Relaxed structures: V2TaMoSi4

The amount of Zr in V2TaMoSi4 was varied, by putting it in place of one V atom (next to 6 Si, 4 Ta and 2 V) in cells of 32 and 16 atoms. In each cell the atoms and the lattice relaxed.

Zr substituting for V (next to 6 Si, 4 Ta and 2 V) in V2TaMoSi4 (Pmm2), 12.5% Zr, relaxed in PBEsol:
{"group": "Amm2", "cell": {"a": 7.824, "b": 11.91, "c": 9.817}, "sites": [["Mo", "2b", 0.5, 0, 0.0105], ["Mo", "2b", 0.5, 0, 0.5152], ["Mo", "4e", 0.5, 0.2496, 0.0142], ["Si", "4c", 0.2587, 0, 0.6867], ["Si", "4c", 0.2661, 0, 0.1913], ["Si", "8f", 0.2534, 0.1251, 0.445], ["Si", "8f", 0.257, 0.2419, 0.1789], ["Si", "8f", 0.2606, 0.1314, 0.9271], ["Ta", "4d", 0, 0.124, 0.2729], ["Ta", "4d", 0, 0.1286, 0.7552], ["V", "2a", 0, 0, 0.5185], ["V", "4d", 0, 0.2494, 0.0138], ["V", "4e", 0.5, 0.1247, 0.2702], ["V", "4e", 0.5, 0.1276, 0.7597], ["Zr", "2a", 0, 0, 0.0117]]}

Zr substituting for V (next to 6 Si, 4 Ta and 2 V) in V2TaMoSi4 (Pmm2), 25% Zr, relaxed in PBEsol:
16
Lattice="-2.9358 0 -5.062 2.9358 0 -5.062 0 -7.8714 0" pbc="T T T"
Si 0 -5.857 -6.858
Si 0 -2.015 -6.858
Mo 0 -3.936 -5.225
V 0 0 -5.223
Si -1.409 -5.807 -4.376
Si 1.409 -5.807 -4.376
Si -1.409 -2.065 -4.376
Si 1.409 -2.065 -4.376
V -1.491 -3.936 -2.696
V 1.491 -3.936 -2.696
Ta -1.471 0 -2.701
Ta 1.471 0 -2.701
Si 0 -5.772 -1.921
Si 0 -2.099 -1.921
Mo 0 -3.936 -0.154
Zr 0 0 -0.172
